Ta6AgSn (Pm-3)

This crystal was derived from Ta6PtSn (Pm-3) by replacing Pt by Ag.

Our DFT code relaxed the cell in r2SCAN, with our DFT code's soft PAW datasets, plane waves to 500 eV, Gaussian smearing of 0.1 eV. That geometry also served for the hybrid HSE06 (our DFT code) and all-electron WC (FLEUR). A copy was also relaxed with the machine-learned potential SevenNet-0.

Computing times, on virtual CPUs of a shared AMD EPYC server
Method | k-points | One run
r2SCAN (our DFT code) | 8×8×8 | 61 s on 1 CPU
r2SCAN (VASP) | 8×8×8 | not given
WC (FLEUR) | 8×8×8 | not given
MS-PBEl (VASP) | 8×8×8 | not given
TPSS (VASP) | 8×8×8 | not given
HSE06 (our DFT code) | 7×7×7 | 2 min on 8 CPUs
SevenNet-0 | n/a | under 1 s on 1 CPU
One run is the wall time to compute the 8-atom cell from scratch, at fixed geometry with those k-points, plus any analysis of its bands, orbitals and charges, which differs between methods.

HSE06 tends to make a metal's bands too wide and its moments too large, so a GGA is often nearer to measurement. The density of states is a broadened average over interpolated bands, and can be 20% or more from the value at the Fermi level itself. The k-mesh alone can make changes of about 3% in the density of states, so its trend here is hardly resolved. A review of the runs doubts the density of states, as the average over energy may be far from the value at the Fermi level itself, and can even change the other way.

{"space_group": "Pm-3 (No. 200)", "abc_angstrom": [5.256, 5.256, 5.256], "angles": [90, 90, 90], "sites": [["Sn", "1b", 0.5, 0.5, 0.5], ["Ta", "6f", 0, 0.5, 0.2488], ["Ag", "1a", 0, 0, 0]]}

At 0 K, PBEsol in our DFT code finds it unstable against strain. In r2SCAN it is unstable against its elements.

Property | r2SCAN | HSE06 | SevenNet-0 | WC
Formation energy (eV/atom) | 0.132 | n/a | 0.072 | n/a
Volume per atom (Å³) | 18.15 | n/a | 18.64 | n/a
Density of states at E_F (states/eV per atom) | 1.34 | 1.09 | n/a | 1.46

It has no band gap in r2SCAN, and the states at the Fermi level are mainly Ta d. It has none in HSE06 either.